Relaxed structures: Cu2CdSnSe4

The Cu and Sn atoms of Cu2CdSnSe4 were arranged in different patterns on the sites that they share. All patterns used one cell of 16 atoms with 6 of these sites, and the atoms and the lattice relaxed.

Cu2CdSnSe4 (C2), relaxed in r2SCAN (VASP):
{"group": "C2", "cell": {"a": 8.205, "b": 11.685, "c": 5.801, "beta": 134.98}, "sites": [["Cd", "2a", 0, 0.4997, 0], ["Cu", "2a", 0, 0.0004, 0], ["Cu", "2b", 0, 0.2503, 0.5], ["Se", "4c", 0.2196, 0.1265, 0.4639], ["Se", "4c", 0.2436, 0.8734, 0.0241], ["Sn", "2b", 0, 0.7498, 0.5]]}

Cu2CdSnSe4 (C2), relaxed in PBEsol (VASP):
{"group": "C2", "cell": {"a": 8.15, "b": 11.602, "c": 5.763, "beta": 134.99}, "sites": [["Cd", "2a", 0, 0.5, 0], ["Cu", "2a", 0, 0, 0], ["Cu", "2b", 0, 0.25, 0.5], ["Se", "4c", 0.216, 0.1257, 0.4622], ["Se", "4c", 0.246, 0.8743, 0.03], ["Sn", "2b", 0, 0.75, 0.5]]}

Cu2CdSnSe4 (Fmm2), relaxed in r2SCAN (VASP):
{"group": "Fmm2", "cell": {"a": 8.28, "b": 8.285, "c": 11.47}, "sites": [["Cd", "4a", 0, 0, 0.5], ["Cu", "8b", 0.25, 0.25, 0.2502], ["Se", "8c", 0, 0.2438, 0.1404], ["Se", "8d", 0.2438, 0, 0.8594], ["Sn", "4a", 0, 0, 0]]}

Cu2CdSnSe4 (Ama2), relaxed in PBEsol (VASP):
{"group": "Ama2", "cell": {"a": 8.15, "b": 8.233, "c": 11.504}, "sites": [["Cd", "4b", 0.25, 0.2284, 0.2471], ["Cu", "4a", 0, 0, 0.013], ["Cu", "4b", 0.25, 0.2646, 0.7539], ["Se", "4b", 0.25, 0.0195, 0.6343], ["Se", "4b", 0.25, 0.4772, 0.6171], ["Se", "8c", 0.0167, 0.22, 0.8754], ["Sn", "4a", 0, 0, 0.4838]]}

Cu2CdSnSe4 (Aem2), relaxed in PBEsol (VASP):
{"group": "Aem2", "cell": {"a": 8.231, "b": 8.215, "c": 11.476}, "sites": [["Cd", "4c", 0.2811, 0.25, 0.2508], ["Cu", "4b", 0.5, 0, 0.4901], ["Cu", "4c", 0.259, 0.25, 0.7502], ["Se", "4c", 0.0118, 0.25, 0.8622], ["Se", "4c", 0.4731, 0.25, 0.8865], ["Se", "8d", 0.2743, 0.0199, 0.6242], ["Sn", "4a", 0, 0, 0.0118]]}
